Monoclinic MgBi2SnO6 from first principles

This crystal was modelled from MnBi2SnO6 (Cm; itself made from BiFeO3 by substitution) by replacing Mn by Mg.

How was it computed?
The geometry is from PBE (420 eV cutoff) under symmetry constraints. Single-point runs followed with the hybrid HSE06 and r2SCAN. Values from the machine-learned potential SevenNet-0 follow a separate relaxation.

Computing times, on virtual CPUs of a shared Intel Xeon (Granite Rapids) server
Method | k-points | One run
PBE | 7×7×3 | 96 s on 1 CPU
r2SCAN | 7×7×3 | 66 s on 1 CPU
HSE06 | 4×4×2 | 3.5 min on 2 CPUs
SevenNet-0 | n/a | under 1 s on 1 CPU
One run is the wall time to compute the 10-atom cell from scratch, at fixed geometry with those k-points, plus any analysis of its bands, orbitals and charges, which differs between methods.

A machine-learned potential finds that this structure, once disturbed, distorts and gains at least 37 meV per atom. Spin-orbit coupling is left out of the properties listed below, though the crystal holds Bi.

What does the calculation predict?
Band gap (eV): PBE gives 2.65, HSE06 gives 4.11, r2SCAN gives 3.17
Formation energy (eV/atom): PBE gives −1.564
Volume per atom (Å³): PBE gives 14.46, SevenNet-0 gives 14.27
Harmonic-mean electron mass (m_e): PBE gives 0.702, r2SCAN gives 0.633
Harmonic-mean hole mass (m_e): PBE gives 1.60, r2SCAN gives 1.60

In PBE the gap is indirect; the valence edge is mainly O p.

What is known of its stability?
At 0 K, SevenNet-0 finds a vibration that is very soft or unstable.

Where are the atoms?
The crystal is monoclinic (Cm). Its primitive cell in extended XYZ format, in Å:
10
Lattice="3.0122 -2.9099 -0.0019 3.0122 2.9099 -0.0019 -0.3218 0 8.249" pbc="T T T"
O 1.836 1.336 3.865
O 1.836 -1.336 3.865
O 0.549 0 1.777
O 1.747 1.35 7.758
O 1.747 -1.35 7.758
O 0.337 0 5.948
Mg 0.07 0 3.939
Sn 0.041 0 8.013
Bi 2.677 0 2.417
Bi 2.492 0 6.018

Mg has 6 O at 2.01 to 2.22 Å; Sn has 6 O at 2.02 to 2.19 Å.